Relaxed structures: InGa5P6

In InGa5P6, every P atom was replaced by As or Sb. Each began in the structure of InGa5P6, and the atoms and the lattice relaxed within its symmetry.

InGa5P6 (Pmm2), relaxed in r2SCAN:
{"group": "Pmm2", "cell": {"a": 3.902, "b": 11.741, "c": 5.526}, "sites": [["Ga", "1c", 0.5, 0, 0.5022], ["Ga", "2g", 0, 0.1619, 0.0015], ["Ga", "2h", 0.5, 0.3263, 0.4993], ["In", "1b", 0, 0.5, 0.9998], ["P", "1a", 0, 0, 0.2549], ["P", "1d", 0.5, 0.5, 0.7154], ["P", "2g", 0, 0.3218, 0.2576], ["P", "2h", 0.5, 0.1639, 0.7555]]}

InGa5As6 (Pmm2), relaxed in r2SCAN:
{"group": "Pmm2", "cell": {"a": 4.055, "b": 12.197, "c": 5.736}, "sites": [["As", "1a", 0, 0, 0.2549], ["As", "1d", 0.5, 0.5, 0.7173], ["As", "2g", 0, 0.3226, 0.257], ["As", "2h", 0.5, 0.1641, 0.7554], ["Ga", "1c", 0.5, 0, 0.5023], ["Ga", "2g", 0, 0.1621, 0.0016], ["Ga", "2h", 0.5, 0.3266, 0.4992], ["In", "1b", 0, 0.5, 0.9992]]}

InGa5Sb6 (Pmm2), relaxed in PBEsol:
{"group": "Pmm2", "cell": {"a": 4.369, "b": 13.153, "c": 6.166}, "sites": [["Ga", "1c", 0.5, 0, 0.502], ["Ga", "2g", 0, 0.1624, 0.001], ["Ga", "2h", 0.5, 0.3272, 0.4998], ["In", "1b", 0, 0.5, 0.0004], ["Sb", "1a", 0, 0, 0.2543], ["Sb", "1d", 0.5, 0.5, 0.7211], ["Sb", "2g", 0, 0.3237, 0.2557], ["Sb", "2h", 0.5, 0.1643, 0.7546]]}

InGa5As6 (Pmm2), held on the lattice of InGa5P6, relaxed in r2SCAN:
{"group": "Pmm2", "cell": {"a": 3.902, "b": 11.741, "c": 5.526}, "sites": [["As", "1a", 0, 0, 0.2556], ["As", "1d", 0.5, 0.5, 0.7151], ["As", "2g", 0, 0.3216, 0.2573], ["As", "2h", 0.5, 0.1638, 0.7556], ["Ga", "1c", 0.5, 0, 0.5018], ["Ga", "2g", 0, 0.1615, 0.0002], ["Ga", "2h", 0.5, 0.3262, 0.4997], ["In", "1b", 0, 0.5, 0.0019]]}

InGa5As6 (Pmm2), held on the lattice of InGa5P6, relaxed in PBEsol:
{"group": "Pmm2", "cell": {"a": 3.892, "b": 11.709, "c": 5.508}, "sites": [["As", "1a", 0, 0, 0.2558], ["As", "1d", 0.5, 0.5, 0.7153], ["As", "2g", 0, 0.3217, 0.2572], ["As", "2h", 0.5, 0.1638, 0.7555], ["Ga", "1c", 0.5, 0, 0.5017], ["Ga", "2g", 0, 0.1615, 0], ["Ga", "2h", 0.5, 0.3262, 0.4997], ["In", "1b", 0, 0.5, 0.0021]]}
